Na2Bi2Fe2O7 (P-3m1)

The starting structure is that of K2Sb2Al2O7 (P-3m1), with Al replaced by Fe, Sb replaced by Bi, and K replaced by Na.

VASP relaxed the atoms and the lattice in PBE+U, with PBE PAW potentials (O, Na_pv, Fe_pv, Bi), a 520 eV cutoff, Gaussian smearing of 0.05 eV, U = 5.3 eV on Fe d and 4×3×2 k-points along the computed cell's own vectors. r2SCAN was run once at that geometry, with no U, from the same starting spins. The spins are collinear and spin–orbit coupling is left out, so no moment has an orbital part. An atom's moment is the part within a sphere round it, so the atoms' moments needn't add up to the cell's. In a test, such moments on V to Ni lay typically 0.2 to 0.4 μB from measured ordered moments. In a test, a search of spin orders like the one below ended with antiparallel spins for three in four known antiferromagnets, and with parallel ones for seven in eight ferromagnets.

Computing times, on virtual CPUs of a shared server
Method | k-points | Work | Runs | Total CPU time
PBE+U (VASP) | 4×3×2 | 1 cell of 26 atoms, relaxed | 8 | 3.2 h
r2SCAN (VASP) | 4×3×2 | 1 cell of 26 atoms, fixed geometry | 1 | 52 min
A total includes any relaxation, mostly from another method's geometry, and further runs for band edges, spin states, other properties or references, whose cells and meshes can differ.

A machine-learned potential finds that the relaxed structure, once disturbed, distorts and gains about 72 meV per atom or more. The PBE+U formation energy is against the pure elements, each relaxed by the same method but with no U on Fe. It includes the fitted corrections of Wang et al. (2021) that the Materials Project uses: −0.687 eV for each O and −2.256 eV for each Fe. In a test on known compounds, such values lay typically 0.05 eV per atom from measured enthalpies, and over 0.18 in one case of ten. It doesn't show whether the crystal is stable against other compounds.

The crystal is trigonal (P-3m1). Its 26-atom cell in fractional coordinates:
a, b, c = 5.965, 8.019, 10.331 Å; α, β, γ = 90°, 90°, 90°
O 0.5 0.6877 0.6728
O 0 0.3123 0.8272
O 0.2409 0.3123 0.5864
O 0.7409 0.6877 0.9136
O 0 0 0
O 0.2591 0.6877 0.9136
O 0.7591 0.3123 0.5864
O 0 0.6877 0.1728
O 0.5 0.3123 0.3272
O 0.7409 0.3123 0.0864
O 0.2409 0.6877 0.4136
O 0.5 0 0.5
O 0.7591 0.6877 0.4136
O 0.2591 0.3123 0.0864
Na 0 0.5476 0.6667
Na 0.5 0.4524 0.8333
Na 0.5 0.5476 0.1667
Na 0 0.4524 0.3333
Fe 0 0.7679 0
Fe 0 0.2321 0
Fe 0.5 0.7679 0.5
Fe 0.5 0.2321 0.5
Bi 0 0.155 0.6667
Bi 0.5 0.845 0.8333
Bi 0.5 0.155 0.1667
Bi 0 0.845 0.3333

Spin moments in μB, in the same order of atoms:
PBE+U: −0.10 −0.10 0.11 0.11 0.00 0.11 0.11 0.10 0.10 −0.11 −0.11 0.00 −0.11 −0.11 0.00 0.00 0.00 0.00 4.18 −4.18 −4.18 4.18 0.02 0.02 −0.02 −0.02
r2SCAN: −0.14 −0.14 0.15 0.15 0.00 0.15 0.15 0.14 0.14 −0.15 −0.15 0.00 −0.15 −0.15 0.00 0.00 0.00 0.00 3.96 −3.96 −3.96 3.96 0.02 0.02 −0.02 −0.02

Net spin moment of the 26-atom cell: PBE+U gives 0.00 μB, r2SCAN gives 0.00 μB
Formation energy: PBE+U gives −1.633 eV/atom
Volume: PBE+U gives 19.00 Å³ per atom

In PBE+U the state given has antiparallel spins that cancel, and a gap at the computed k-points. Its spins started with sizes of 5 μB on Fe. The cell was doubled to hold this order. The crystal was first relaxed from a start with parallel spins, and two other patterns of signs were then tried at that geometry. The lower lay 101 meV per atom of Fe below the first state, so it was relaxed in its turn and is the one given. The first had parallel spins, with a net moment of 20.00 μB for this cell. An order that wasn't tried may lie lower. The relaxation kept the symmetry of the atoms and their starting spins. Any distortions of under 0.02 Å were then averaged out.